Relaxed structures: SnGeSe2

One point defect at a time was put into SnGeSe2: Ge-on-Se antisite (site 1 of 8); Se vacancy (site 3 of 8); Se interstitial. The perfect cell has 48 atoms. Its lattice was held, and the atoms relaxed.

SnGeSe2 (Cm), relaxed in PBEsol:
{"group": "Cm", "cell": {"a": 7.023, "b": 4.056, "c": 27.027, "beta": 94.99}, "sites": [["Ge", "2a", 0.1272, 0, 0.3797], ["Ge", "2a", 0.2499, 0, 0.7457], ["Ge", "2a", 0.4997, 0, 0.4954], ["Ge", "2a", 0.4998, 0.5, 0.9955], ["Se", "2a", 0.063, 0, 0.1918], ["Se", "2a", 0.0634, 0.5, 0.6922], ["Se", "2a", 0.185, 0, 0.558], ["Se", "2a", 0.1851, 0.5, 0.0576], ["Se", "2a", 0.313, 0.5, 0.442], ["Se", "2a", 0.3134, 0, 0.9421], ["Se", "2a", 0.4354, 0.5, 0.808], ["Se", "2a", 0.4411, 0, 0.3261], ["Sn", "2a", 0.1245, 0.5, 0.8707], ["Sn", "2a", 0.2515, 0.5, 0.2546], ["Sn", "2a", 0.3738, 0, 0.1202], ["Sn", "2a", 0.3742, 0.5, 0.6207]]}

A neutral Ge-on-Se antisite (site 1 of 8) in SnGeSe2 (Cm), 48-atom cell, relaxed in PBEsol:
48
Lattice="6.0823 -3.5116 -0.0013 6.0829 3.5127 -0.0006 -2.0317 1.173 26.9251" pbc="T T T"
Ge 4.051 -2.339 1.503
Se 2.022 1.172 1.563
Se 6.079 1.175 1.562
Sn 2.082 -1.202 3.143
Sn 6.023 -1.205 3.139
Sn 4.056 2.411 3.139
Se 0.005 -0.003 5.145
Se 4.058 0.012 5.143
Se 8.102 -0.008 5.143
Sn 4.062 -2.345 6.775
Sn 2.039 1.169 6.823
Sn 6.09 1.162 6.822
Se 2.035 -1.175 8.777
Se 6.074 -1.17 8.766
Se 4.051 2.349 8.767
Ge 0.03 -0.018 10.207
Ge 4.08 -0.006 10.203
Ge 8.128 -0.017 10.203
Se 4.05 -2.339 11.909
Se 2.013 1.171 11.907
Se 6.075 1.184 11.906
Ge 2.051 -1.184 13.349
Ge 6.095 -1.18 13.34
Ge 4.07 2.336 13.341
Se -0.012 0.007 15.042
Se 4.04 0.004 15.037
Se 8.099 0.012 15.036
Sn 4.045 -2.336 16.735
Sn 2.029 1.164 16.733
Sn 6.089 1.173 16.733
Se 2.01 -1.16 18.635
Se 6.072 -1.17 18.649
Se 4.05 2.351 18.65
Ge -0.016 0.009 20.107
Ge 4.06 0.009 20.117
Ge 8.105 -0.008 20.117
Se 4.058 -2.343 21.76
Se 2.02 1.198 21.765
Se 6.055 1.164 21.764
Sn 2.02 -1.166 23.527
Sn 6.077 -1.163 23.469
Sn 4.046 2.343 23.47
Se 0.014 -0.008 25.349
Se 8.098 0.026 25.35
Se 4.027 -0.002 25.35
Ge 3.906 -2.255 26.862
Ge 2.013 1.019 26.858
Ge 6.207 1.26 26.857

A neutral Se vacancy (site 3 of 8) in SnGeSe2 (Cm), 48-atom cell, relaxed in PBEsol:
47
Lattice="6.0823 -3.5116 -0.0013 6.0829 3.5127 -0.0006 -2.0317 1.173 26.9251" pbc="T T T"
Ge -0.001 0 0.006
Ge 4.097 -0.015 0.005
Ge 8.144 -0.028 0.004
Se 4.052 -2.34 1.479
Se 2.005 1.185 1.5
Se 6.059 1.184 1.499
Sn 6.099 -1.178 3.322
Sn 4.071 2.332 3.323
Sn 2.046 -1.181 3.467
Se -0.044 0.026 5.088
Se 4.079 0.048 5.149
Se 8.081 -0.044 5.148
Sn 3.871 -2.235 6.978
Sn 2.038 0.888 6.993
Sn 6.333 1.304 6.992
Se 6.071 -1.128 8.609
Se 4.013 2.33 8.609
Ge 8.158 -0.157 10.195
Ge 4.215 0.038 10.196
Ge -0.11 0.063 10.251
Se 4.122 -2.38 11.709
Se 5.99 1.167 11.721
Se 1.985 1.254 11.721
Ge 6.118 -1.179 13.362
Ge 4.081 2.316 13.362
Ge 2.034 -1.174 13.505
Se 0.008 -0.004 14.883
Se 4.007 0.005 14.893
Se 8.082 0.04 14.892
Sn 4.056 -2.342 16.816
Sn 2.032 1.175 16.805
Sn 6.081 1.165 16.805
Se 2.006 -1.158 18.518
Se 6.052 -1.158 18.538
Se 4.03 2.362 18.539
Ge 0.001 0 20.189
Ge 4.072 -0.005 20.189
Ge 8.123 -0.011 20.189
Se 4.032 -2.328 21.665
Se 2.004 1.183 21.666
Se 6.06 1.186 21.665
Sn 2.023 -1.168 23.567
Sn 6.089 -1.18 23.561
Sn 4.067 2.341 23.562
Se -0.025 0.014 25.292
Se 4.031 0.014 25.295
Se 8.086 0.015 25.294

A neutral Se interstitial in SnGeSe2 (Cm), 48-atom cell, relaxed in PBEsol:
49
Lattice="6.0823 -3.5116 -0.0013 6.0829 3.5127 -0.0006 -2.0317 1.173 26.9251" pbc="T T T"
Se 4.036 -2.256 1.207
Se 8.103 -2.209 1.202
Se 6.096 1.256 1.216
Sn 1.937 -1.001 2.987
Sn 5.991 -1.043 2.998
Sn 4.003 2.491 2.975
Se 8.108 0.179 4.562
Se 4.016 0.121 4.733
Se -0.063 0.152 4.747
Sn 3.855 -2.182 6.365
Se 1.381 -0.678 6.959
Sn 8.091 -1.531 7.072
Sn 5.646 0.732 7.061
Se 4.137 2.099 8.929
Se 6.119 -1.38 9.07
Se 8.248 2.083 9.221
Ge 4.045 -0.054 10.549
Ge 6.174 3.329 10.53
Ge 7.948 -0.238 10.605
Se 2.08 0.995 12.085
Se 6.164 0.991 12.095
Se 10.199 1.015 12.099
Ge 5.971 -1.311 13.599
Ge 8.126 2.192 13.587
Ge 4.015 2.32 13.621
Se 4.101 -0.109 15.116
Se 8.169 -0.115 15.124
Se 6.132 3.388 15.114
Sn 2.003 1.107 16.876
Sn 6.055 1.115 16.877
Sn 10.121 1.116 16.863
Se 6.125 -1.223 18.615
Se 4.09 2.284 18.611
Se 8.146 2.286 18.615
Ge 4.003 0.007 20.136
Ge 8.053 0.006 20.133
Ge 6.029 3.516 20.136
Se 4.08 -2.348 21.634
Se 2.053 1.167 21.633
Se 6.107 1.166 21.631
Sn 1.982 -1.117 23.394
Sn 6.033 -1.122 23.396
Sn 4.013 2.393 23.395
Se 0.018 0.06 25.123
Se 4.049 0.05 25.125
Se 8.122 0.057 25.12
Ge 3.978 -2.233 26.648
Ge 1.94 1.298 26.644
Ge 5.995 1.27 26.661
